Computed properties of Cs3RbCu2AsP (Pm)

This crystal was built from Cs3RbCu2As2 (Pm) by replacing 50% of the As by P in an ordered pattern.

Structure relaxed by r2SCAN in our DFT code. Also run on that structure: the hybrid HSE06 (our DFT code). Relaxed separately: PBEsol (our DFT code).

Computing times, on virtual CPUs of a shared AMD EPYC server
Method | k-points | One run
r2SCAN (our DFT code) | 5×4×4 | 90 s on 1 CPU
PBEsol (our DFT code) | 5×4×4 | 44 s on 1 CPU
r2SCAN+D3(BJ) (our DFT code) | 5×4×4 | 49 s on 1 CPU
HSE06 (our DFT code) | 3×3×2 | 61 s on 1 CPU
DSH (our DFT code) | 3×3×2 | 82 s on 1 CPU
One run is the wall time to compute the 8-atom cell from scratch, at fixed geometry with those k-points, plus any analysis of its bands, orbitals and charges, which differs between methods. One run of DSH (our DFT code) leaves out the run for its permittivity.

The formation energy's elemental references include orthorhombic P.

The crystal is monoclinic, Pm (No. 6), with a = 6.368 Å, b = 6.311 Å, c = 7.065 Å, β = 111.1°. Its sites are Cu 2c (0.489, 0.233, 0.816); P 1a (0.289, 0, 0.589); As 1b (0.668, 1/2, 0.047); Rb 1b (0.294, 1/2, 0.344); Cs 1a (0.039, 0, 0.999), 1a (0.688, 0, 0.324), 1b (0.959, 1/2, 0.664).

Band gap (eV): r2SCAN gives 1.02, HSE06 gives 1.55, PBEsol gives 0.77
Formation energy (eV/atom): r2SCAN gives −0.415, PBEsol gives −0.299
Volume per atom (Å³): r2SCAN gives 33.12, PBEsol gives 31.50
Bulk modulus (GPa): PBEsol gives 20
Harmonic-mean electron mass (m_e): r2SCAN gives 0.424, PBEsol gives 0.406
Harmonic-mean hole mass (m_e): r2SCAN gives 1.12, PBEsol gives 1.01

In r2SCAN the gap is indirect; the valence edge is mainly P p, As p and Cu d. Local-orbital vdW-DF2 in the program SIESTA disagrees on the harmonic-mean electron mass, giving 0.246 m_e. The hybrid DSH in our DFT code disagrees on the band gap, giving 2.11 eV.

At 0 K, r2SCAN finds no imaginary vibration at the zone centre.